Computed properties of AuCu5Cl6 (R3)

The starting structure is that of CuCl (P6_3mc), with 1/6 of the Cu replaced by Au in one ordered arrangement.

VASP relaxed the cell in PBE, with PBE PAW potentials (Cl, Cu, Au), a 520 eV cutoff, Gaussian smearing of 0.02 eV. That geometry also served for PBEsol+D3 (GPAW). A copy was also relaxed with the machine-learned potential PET-OMat-S.

Computing times, on virtual CPUs of a shared server
Method | k-points | One run
PBE (VASP) | 5×5×5 | not given
PBEsol+D3 (GPAW) | 5×5×5 | 5 min on 2 CPUs
PET-OMat-S | n/a | under 1 s on 1 CPU
One run is the wall time to compute the 12-atom cell from scratch, at fixed geometry with those k-points, plus any analysis of its bands, orbitals and charges, which differs between methods.

A machine-learned potential finds that this structure, once disturbed, distorts and gains at least 69 meV per atom. A review of the runs doubts the volume per atom, band gap and formation energy from LDA (SIESTA), as this method may have relaxed the cell to another structure than the given one.

Property | Method and value
Band gap (eV) | PBE gives 0.25, PBEsol+D3 gives 0.16
Formation energy (eV/atom) | PBE gives −0.314, PET-OMat-S gives −0.431
Volume per atom (Å³) | PBE gives 20.92, PET-OMat-S gives 20.65

The PBE gap is so narrow that the bands may be crossed or inverted. The tight-binding model GFN1-xTB disagrees on the band gap, giving 0.98 eV. Local-orbital LDA in the program SIESTA disagrees on the band gap, giving 0.86 eV.

At 0 K, PET-OMat-S finds it unstable, with imaginary vibration at the zone centre (down to 43i cm⁻¹).

The crystal is trigonal (R3). Its primitive cell in extended XYZ format, in Å:
12
Lattice="3.3245 1.9194 6.5581 -3.3245 1.9194 6.5581 0 -3.8388 6.5581" pbc="T T T"
Cl 0 0 16.167
Cl -1.021 1.968 12.983
Cl 0 0 10.176
Cl -1.194 -1.869 12.983
Cl 0 0 3.218
Cl 2.215 -0.1 12.983
Cu 0 0 13.735
Cu -1.131 2.093 10.676
Cu -1.248 -2.026 10.676
Cu 0 0 0.899
Cu 2.378 -0.068 10.676
Au 0 0 7.792